Relaxed structures: HgZn4Te5

In HgZn4Te5, one Hg atom in 4 was replaced by Ga or Cd. All runs used one cell of 40 atoms, in which the atoms and the lattice relaxed.

HgZn4Te5 (I-4), relaxed in PBEsol (VASP):
{"group": "I-4", "cell": {"a": 9.721, "c": 6.161}, "sites": [["Hg", "2b", 0, 0, 0.5], ["Te", "2d", 0, 0.5, 0.75], ["Te", "8g", 0.1059, 0.7909, 0.2344], ["Zn", "8g", 0.0995, 0.3036, 0.0001]]}

Ga substituting for Hg in HgZn4Te5 (I-4), 1 in 4, relaxed in PBEsol (VASP):
{"group": "I-4", "cell": {"a": 13.755, "c": 12.325}, "sites": [["Ga", "2b", 0, 0, 0.5], ["Hg", "2a", 0, 0, 0], ["Hg", "2c", 0, 0.5, 0.25], ["Hg", "2d", 0, 0.5, 0.75], ["Te", "8g", 0.0504, 0.1542, 0.6295], ["Te", "8g", 0.0514, 0.1576, 0.1331], ["Te", "8g", 0.0516, 0.6568, 0.3837], ["Te", "8g", 0.0528, 0.6579, 0.8815], ["Te", "8g", 0.2485, 0.2492, 0.8741], ["Zn", "8g", 0.1007, 0.2983, 0.9994], ["Zn", "8g", 0.101, 0.7981, 0.2516], ["Zn", "8g", 0.1029, 0.7993, 0.7492], ["Zn", "8g", 0.103, 0.2982, 0.499]]}

Cd substituting for Hg in HgZn4Te5 (I-4), 1 in 4, relaxed in PBEsol (VASP):
{"group": "I-4", "cell": {"a": 13.746, "c": 12.322}, "sites": [["Cd", "2b", 0, 0, 0.5], ["Hg", "2a", 0, 0, 0], ["Hg", "2c", 0, 0.5, 0.25], ["Hg", "2d", 0, 0.5, 0.75], ["Te", "8g", 0.0514, 0.1571, 0.6324], ["Te", "8g", 0.0516, 0.6575, 0.3828], ["Te", "8g", 0.0516, 0.1575, 0.1328], ["Te", "8g", 0.0517, 0.6575, 0.8829], ["Te", "8g", 0.2499, 0.25, 0.8749], ["Zn", "8g", 0.102, 0.7984, 0.7501], ["Zn", "8g", 0.102, 0.2984, 0], ["Zn", "8g", 0.1021, 0.2984, 0.5001], ["Zn", "8g", 0.1021, 0.7985, 0.2501]]}

Cd substituting for Hg in HgZn4Te5 (I-4), 1 in 4, relaxed in r2SCAN (VASP):
{"group": "I-4", "cell": {"a": 13.852, "c": 12.412}, "sites": [["Cd", "2b", 0, 0, 0.5], ["Hg", "2a", 0, 0, 0], ["Hg", "2c", 0, 0.5, 0.25], ["Hg", "2d", 0, 0.5, 0.75], ["Te", "8g", 0.0515, 0.1573, 0.6325], ["Te", "8g", 0.0517, 0.6576, 0.8831], ["Te", "8g", 0.0517, 0.1577, 0.1329], ["Te", "8g", 0.0517, 0.6577, 0.3828], ["Te", "8g", 0.25, 0.25, 0.8749], ["Zn", "8g", 0.1019, 0.7983, 0.7501], ["Zn", "8g", 0.102, 0.2985, 0.4999], ["Zn", "8g", 0.1021, 0.2985, 0.9999], ["Zn", "8g", 0.1021, 0.7987, 0.25]]}
